Crystal record: CdBe7S5Se3 (P3m1)

This crystal was modelled from CdZn7S5Se3 (P3m1; itself made from ZnS by substitution) by replacing Zn by Be.

Method
r2SCAN: meta-GGA DFT (VASP), gave the structure
HSE06: hybrid DFT (VASP), at the r2SCAN geometry
PBEsol: plane-wave DFT (VASP), relaxed for itself

Computing times, on virtual CPUs of a shared Intel Xeon server
Method | k-points | One run
r2SCAN (VASP) | 8×8×1 | not given
r2SCAN (GPAW) | 8×8×1 | 4.7 min on 2 CPUs
PBEsol (VASP) | 8×8×1 | not given
r2SCAN0 (VASP) | 5×5×1 | not given
HSE06 (VASP) | 8×8×1 | not given
One run is the wall time to compute the 16-atom cell from scratch, at fixed geometry with those k-points, plus any analysis of its bands, orbitals and charges, which differs between methods. HSE06 (VASP) takes its exact exchange from every second k-point along each axis.

The formation energy's elemental references include the S8 molecule.

Structure
The crystal is trigonal (P3m1). Its primitive cell in POSCAR format:
CdBe7S5Se3
1.0
3.5943 0 0
-1.7972 3.1128 0
0 0 23.8932
S Be Se Cd
5 7 3 1
Direct
0.3333 0.6667 0.5862
0 0 0.9868
0 0 0.3447
0.6667 0.3333 0.8269
0.3333 0.6667 0.1025
0.6667 0.3333 0.7396
0.6667 0.3333 0.1301
0.3333 0.6667 0.0145
0 0 0.2566
0.6667 0.3333 0.3724
0.3333 0.6667 0.4985
0 0 0.6138
0.6667 0.3333 0.2233
0.6667 0.3333 0.4656
0 0 0.7071
0 0 0.8818

Properties
Property | r2SCAN | HSE06 | PBEsol
Band gap (eV) | 2.31 | 2.84 | 1.71
Formation energy (eV/atom) | −1.000 | n/a | −0.866
Volume per atom (Å³) | 16.71 | n/a | 16.36
Harmonic-mean electron mass (m_e) | n/a | n/a | 0.503
Harmonic-mean hole mass (m_e) | 0.70 | n/a | 0.66

In r2SCAN the gap is nearly direct; the valence edge is mainly S p and Se p. r2SCAN0 typically makes a semiconductor's gap 0.7 eV too wide. The hybrid r2SCAN0 in the program VASP disagrees on the band gap, giving 3.78 eV.

Stability
At 0 K, the machine-learned potential SevenNet-0 finds no imaginary vibration in a supercell of 64 atoms.